Hg2CrOF5 (P31)

The starting structure is that of Li2VOF5 (P31), with V replaced by Cr, and Li replaced by Hg.

Method
VASP relaxed the atoms and the lattice in PBE+U, with PBE PAW potentials (O, F, Cr_pv, Hg), a 520 eV cutoff, Gaussian smearing of 0.05 eV, U = 3.7 eV on Cr d and 5×5×2 k-points along the computed cell's own vectors. r2SCAN was run once at that geometry, with no U, from the same starting spins. Its potential for Cr has the 3p shell in the core. The spins are collinear and spin–orbit coupling is left out, so no moment has an orbital part. An atom's moment is the part within a sphere round it, so the atoms' moments needn't add up to the cell's. In a test, such moments on V to Ni lay typically 0.2 to 0.4 μB from measured ordered moments. In a test, a search of spin orders like the one below ended with antiparallel spins for three in four known antiferromagnets, and with parallel ones for seven in eight ferromagnets.

Computing times, on virtual CPUs of a shared Intel Xeon server
Method | k-points | Work | Runs | Total CPU time
PBE+U (VASP) | 5×5×2 | 1 cell of 27 atoms, relaxed | 5 | 6 h
r2SCAN (VASP) | 5×5×2 | 1 cell of 27 atoms, fixed geometry | 1 | 3.3 h
A total includes any relaxation, mostly from another method's geometry, and further runs for band edges, spin states, other properties or references, whose cells and meshes can differ.

The atoms moved far, or the cell changed much in shape, as it relaxed. So its bonds may not be those of the starting structure. The PBE+U formation energy is against the pure elements, each relaxed by the same method but with no U on Cr. It includes the fitted corrections of Wang et al. (2021) that the Materials Project uses: −0.687 eV for each O, −0.462 eV for each F and −1.999 eV for each Cr. In a test on known compounds, such values lay typically 0.05 eV per atom from measured enthalpies, and over 0.18 in one case of ten. It doesn't show whether the crystal is stable against other compounds.

Structure
The crystal is trigonal (P31). Its 27-atom cell in POSCAR format:
Hg2CrOF5
1.0
5.7313 0 0
-2.8656 4.9634 0
0 0 14.3471
O F Cr Hg
3 15 3 6
Direct
0.3004 0.9962 0.758
0.6958 0.6996 0.4247
0.0038 0.3042 0.0913
0.4673 0.43 0.2627
0.2479 0.2545 0.9342
0.2324 0.4255 0.5763
0.3279 0.8875 0.0574
0.4134 0.9908 0.4076
0.57 0.0374 0.596
0.7455 0.9934 0.2676
0.5745 0.8069 0.9097
0.5775 0.5866 0.0743
0.5595 0.6721 0.7241
0.1125 0.4405 0.3908
0.0092 0.4225 0.7409
0.9626 0.5327 0.9294
0.1931 0.7676 0.243
0.0066 0.7521 0.6009
0.2782 0.717 0.6698
0.283 0.5613 0.0031
0.4387 0.7218 0.3364
0.7542 0.3743 0.1797
0.6257 0.3798 0.513
0.6202 0.2458 0.8463
0.968 0.0662 0.4877
0.0982 0.032 0.1544
0.9338 0.9018 0.8211

Spin moments in μB, in the same order of atoms:
PBE+U: −0.03 −0.03 −0.03 0.00 0.00 0.00 0.00 0.00 0.00 0.00 0.00 0.00 0.00 0.00 0.00 0.00 0.00 0.00 2.92 2.92 2.92 0.01 0.01 0.01 0.01 0.01 0.01
r2SCAN: −0.02 −0.02 −0.02 0.00 0.01 0.01 0.01 0.01 0.00 0.01 0.01 0.01 0.01 0.01 0.01 0.00 0.01 0.01 2.86 2.86 2.86 0.01 0.01 0.01 0.02 0.02 0.02

Results
Net spin moment of the 27-atom cell: PBE+U gives 9.00 μB, r2SCAN gives 9.00 μB
Formation energy: PBE+U gives −1.999 eV/atom
Volume: PBE+U gives 15.12 Å³ per atom

In PBE+U the state given has parallel spins, and a gap at the computed k-points. Its spins started with sizes of 4 μB on Cr. The crystal was first relaxed from a start with parallel spins, and one other pattern of signs was then tried at that geometry. The first state is the one given. The other had antiparallel spins that don't cancel, with a net moment of 3.00 μB for this cell, and lay within 1 meV per atom of Cr of it, above or below. So small a difference leaves the true order open. The relaxation kept the symmetry of the atoms and their starting spins. Any distortions of under 0.02 Å were then averaged out.